Crystal record: MnAgGa (P63/mmc)

This crystal was modelled from MnCuGa (P63/mmc) by replacing Cu by Ag.

PBEsol: plane-wave DFT (our DFT code), gave the structure
HSE06: hybrid DFT (our DFT code), relaxed for itself
PET-OMat-S: machine-learned potential, relaxed for itself

Computing times, on virtual CPUs of a shared Intel Xeon server
Method | k-points | One run
PBEsol (our DFT code) | 11×11×7 | 2.6 min on 1 CPU
r2SCAN (our DFT code) | 11×11×7 | 2.3 min on 1 CPU
MS-PBEl (VASP) | 11×11×7 | not given
HSE06 (our DFT code) | 9×9×6 | 1.9 min on 12 CPUs
PET-OMat-S | n/a | under 1 s on 1 CPU
PBEsol+DMFT (w2dynamics) | 14×14×10 | not given
One run is the wall time to compute the 6-atom cell from scratch, at fixed geometry with those k-points, plus any analysis of its bands, orbitals and charges, which differs between methods. DMFT's k-points and times are for primitive cells, which can have fewer atoms, and one run covers its bands and all the iterations of its loop.

The formation energy's elemental references include antiferromagnetic fcc Mn. HSE06 tends to make a metal's bands too wide and its moments too large, so a GGA is often nearer to measurement. The density of states is a broadened average over interpolated bands, and can be 20% or more from the value at the Fermi level itself. Bulk MnAgGa was computed with parallel spins. At its relaxed geometry under PBEsol, the lower of two antiparallel starts ends about 25 meV per magnetic atom higher, and no other order was tried.

The crystal is hexagonal (P63/mmc). Its primitive cell in fractional coordinates:
a, b, c = 4.366, 4.366, 5.473 Å; α, β, γ = 90°, 90°, 120°
Mn 0 0 0
Mn 0 0 0.5
Ag 0.3333 0.6667 0.25
Ag 0.6667 0.3333 0.75
Ga 0.3333 0.6667 0.75
Ga 0.6667 0.3333 0.25

Formation energy (eV/atom): PBEsol gives 0.118, PET-OMat-S gives 0.078
Spin moment per atom (μB): PBEsol gives 1.13, HSE06 gives 1.43
Volume per atom (Å³): PBEsol gives 15.06, PET-OMat-S gives 16.03
Bulk modulus (GPa): PET-OMat-S gives 85
Density of states at E_F (states/eV per atom): PBEsol gives 0.60, HSE06 gives 0.28
Highest phonon at Γ (cm⁻¹): PBEsol gives 221, PET-OMat-S gives 205

It has no band gap in PBEsol, and the states at the Fermi level are mainly Mn d. It has none in HSE06 either. Dynamical mean-field theory (PBEsol+DMFT in w2dynamics; U = 6 eV and J = 0.76 eV on Mn d) describes the paramagnet at 600 K. Such results depend on U and J. The paramagnet is a bad metal, in which d electrons of Mn scatter too strongly to form quasiparticles, so it has no mass enhancement. It has unscreened d moments of up to 3.5 μB.

At 0 K, PBEsol finds no imaginary vibration at the zone centre. In PBEsol it is unstable against its elements.